Tetragonal CaIrSn from first principles

The starting structure is a calculated one from the Alexandria database (agm002260516).

Method
VASP relaxed the cell in r2SCAN, with PBE PAW potentials (Ca_sv, Sn_d, Ir), a 450 eV cutoff, Gaussian smearing of 0.1 eV. A copy was also relaxed with PBEsol (VASP) and the machine-learned potential MACE-MPA-0.

Computing times, on virtual CPUs of a shared Intel Xeon server
Method | k-points | One run
r2SCAN (VASP) | 8×8×5 | not given
r2SCAN (GPAW) | 8×8×5 | 1.7 min on 8 CPUs
PBEsol (VASP) | 8×8×5 | not given
TASK (VASP) | 8×8×5 | not given
MACE-MPA-0 | n/a | under 1 s on 1 CPU
One run is the wall time to compute the 6-atom cell from scratch, at fixed geometry with those k-points, plus any analysis of its bands, orbitals and charges, which differs between methods.

The density of states is a broadened average over interpolated bands, and can be 20% or more from the value at the Fermi level itself.

Structure
The crystal is tetragonal (P4/nmm). Its primitive cell in extended XYZ format, in Å:
6
Lattice="4.4303 0 0 0 4.4303 0 0 0 7.0969" pbc="T T T"
Ca 2.215 0 2.171
Ca 0 2.215 4.926
Sn 2.215 0 5.572
Sn 0 2.215 1.525
Ir 0 0 0
Ir 2.215 2.215 0

Properties
Formation energy (eV/atom): r2SCAN gives −0.622, PBEsol gives −0.559, MACE-MPA-0 gives −0.536
Volume per atom (Å³): r2SCAN gives 23.22, PBEsol gives 22.57, MACE-MPA-0 gives 23.66
Bulk modulus (GPa): PBEsol gives 72, MACE-MPA-0 gives 49
Density of states at E_F (states/eV per atom): r2SCAN gives 0.45, PBEsol gives 0.49
Shear modulus (GPa): PBEsol gives 37, MACE-MPA-0 gives 25
Debye temperature from elasticity (K): PBEsol gives 242, MACE-MPA-0 gives 202
Highest phonon at Γ (cm⁻¹): PBEsol gives 209, MACE-MPA-0 gives 164

It has no band gap in r2SCAN.

Stability
At 0 K, PBEsol finds no imaginary vibration at the zone centre.